Crystal record: K2CdFCl3 (Immm)

K2CdFCl3 was modelled from Rb2CdFCl3 (Immm) by replacing Rb by K.

How was it computed?
The geometry is from r2SCAN (500 eV cutoff) under symmetry constraints. Values from the hybrid HSE06 and PBEsol follow a separate relaxation.

Computing times, on virtual CPUs of a shared AMD EPYC server
Method | k-points | One run
r2SCAN | 6×6×6 | 43 s on 1 CPU
PBEsol | 6×6×6 | 30 s on 1 CPU
r2SCAN+D3(BJ) | 6×6×6 | 51 s on 1 CPU
HSE06 | 4×4×4 | 82 s on 2 CPUs
One run is the wall time to compute the 7-atom cell from scratch, at fixed geometry with those k-points, plus any analysis of its bands, orbitals and charges, which differs between methods. Semilocal runs correct the energies, forces and stresses of HSE06 for a coarse k-mesh, and a single run's time leaves them out.

A machine-learned potential finds that this structure, once disturbed, distorts and gains at least 10 meV per atom. The HSE06 k-mesh is coarse, which can put its gap about 0.05 eV off.

Where are the atoms?
The crystal is orthorhombic, Immm (No. 71), with a = 4.381 Å, b = 5.153 Å, c = 16.110 Å. Its sites are F 2b (1/2, 0, 0); Cl 2d (0, 1/2, 0), 4i (0, 0, 0.1637); K 4i (0, 0, 0.3566); Cd 2a (0, 0, 0). K has 7 Cl at 3.11 to 3.40 Å; Cd has 4 Cl at 2.58 to 2.64 and 2 F at 2.19 Å.

What is known of its stability?
At 0 K, r2SCAN finds it unstable, with imaginary vibration at the zone centre (down to 42i cm⁻¹).

What does the calculation predict?
Property | Method and value
Band gap (eV) | r2SCAN gives 4.24, HSE06 gives 4.99, PBEsol gives 3.46
Formation energy (eV/atom) | r2SCAN gives −2.106, HSE06 gives −1.956, PBEsol gives −1.857
Volume per atom (Å³) | r2SCAN gives 25.98, HSE06 gives 26.54, PBEsol gives 25.55
Bulk modulus (GPa) | HSE06 gives 27, PBEsol gives 28
Harmonic-mean electron mass (m_e) | r2SCAN gives 0.480, HSE06 gives 0.458, PBEsol gives 0.463
Harmonic-mean hole mass (m_e) | PBEsol gives 0.92

In r2SCAN the gap is indirect; the valence edge is mainly Cl p; the conduction edge is mainly Cd s and K s.